Relaxed structures: LiC

Hydrostatic pressure was applied to LiC. The atoms and the lattice relaxed at each pressure.

LiC (Immm), relaxed in r2SCAN (VASP):
{"group": "Immm", "cell": {"a": 3.606, "b": 4.815, "c": 5.345}, "sites": [["C", "4g", 0, 0.13, 0], ["Li", "4j", 0, 0.5, 0.2409]]}

LiC (Immm), relaxed in LDA (Quantum ESPRESSO):
{"group": "Immm", "cell": {"a": 3.502, "b": 4.739, "c": 5.191}, "sites": [["C", "4g", 0, 0.132, 0], ["Li", "4j", 0, 0.5, 0.2387]]}

LiC (Immm), at 2 GPa, relaxed in r2SCAN (VASP):
{"group": "Immm", "cell": {"a": 3.538, "b": 4.775, "c": 5.256}, "sites": [["C", "4g", 0, 0.1309, 0], ["Li", "4j", 0, 0.5, 0.2395]]}

LiC (Immm), at 2 GPa, relaxed in PBEsol (GPAW):
{"group": "Immm", "cell": {"a": 3.522, "b": 4.79, "c": 5.257}, "sites": [["C", "4g", 0, 0.1311, 0], ["Li", "4j", 0, 0.5, 0.2388]]}

LiC (Immm), at 2 GPa, relaxed in LDA (Quantum ESPRESSO):
{"group": "Immm", "cell": {"a": 3.444, "b": 4.702, "c": 5.115}, "sites": [["C", "4g", 0, 0.1328, 0], ["Li", "4j", 0, 0.5, 0.2387]]}

LiC (Immm), at 2 GPa, relaxed in PBE+D3 (SIESTA):
{"group": "Immm", "cell": {"a": 3.499, "b": 4.796, "c": 5.271}, "sites": [["C", "4g", 0, 0.1339, 0], ["Li", "4j", 0, 0.5, 0.2388]]}

LiC (Immm), at 4 GPa, relaxed in r2SCAN (VASP) (doubtful):
{"group": "Immm", "cell": {"a": 3.482, "b": 4.738, "c": 5.173}, "sites": [["C", "4g", 0, 0.1317, 0], ["Li", "4j", 0, 0.5, 0.2381]]}

LiC (Immm), at 4 GPa, relaxed in PBEsol (GPAW):
{"group": "Immm", "cell": {"a": 3.467, "b": 4.755, "c": 5.186}, "sites": [["C", "4g", 0, 0.132, 0], ["Li", "4j", 0, 0.5, 0.2387]]}

LiC (Immm), at 4 GPa, relaxed in LDA (Quantum ESPRESSO):
{"group": "Immm", "cell": {"a": 3.393, "b": 4.67, "c": 5.05}, "sites": [["C", "4g", 0, 0.1336, 0], ["Li", "4j", 0, 0.5, 0.2387]]}

LiC (Immm), at 4 GPa, relaxed in PBE+D3 (SIESTA):
{"group": "Immm", "cell": {"a": 3.443, "b": 4.761, "c": 5.191}, "sites": [["C", "4g", 0, 0.1347, 0], ["Li", "4j", 0, 0.5, 0.2386]]}

LiC (Immm), at 8 GPa, relaxed in r2SCAN (VASP):
{"group": "Immm", "cell": {"a": 3.385, "b": 4.674, "c": 5.065}, "sites": [["C", "4g", 0, 0.1332, 0], ["Li", "4j", 0, 0.5, 0.239]]}

LiC (Immm), at 8 GPa, relaxed in PBEsol (GPAW):
{"group": "Immm", "cell": {"a": 3.377, "b": 4.696, "c": 5.068}, "sites": [["C", "4g", 0, 0.1333, 0], ["Li", "4j", 0, 0.5, 0.2383]]}

LiC (Immm), at 8 GPa, relaxed in LDA (Quantum ESPRESSO):
{"group": "Immm", "cell": {"a": 3.311, "b": 4.615, "c": 4.94}, "sites": [["C", "4g", 0, 0.1349, 0], ["Li", "4j", 0, 0.5, 0.2384]]}

LiC (Immm), at 8 GPa, relaxed in PBE+D3 (SIESTA):
{"group": "Immm", "cell": {"a": 3.354, "b": 4.705, "c": 5.062}, "sites": [["C", "4g", 0, 0.1359, 0], ["Li", "4j", 0, 0.5, 0.2384]]}
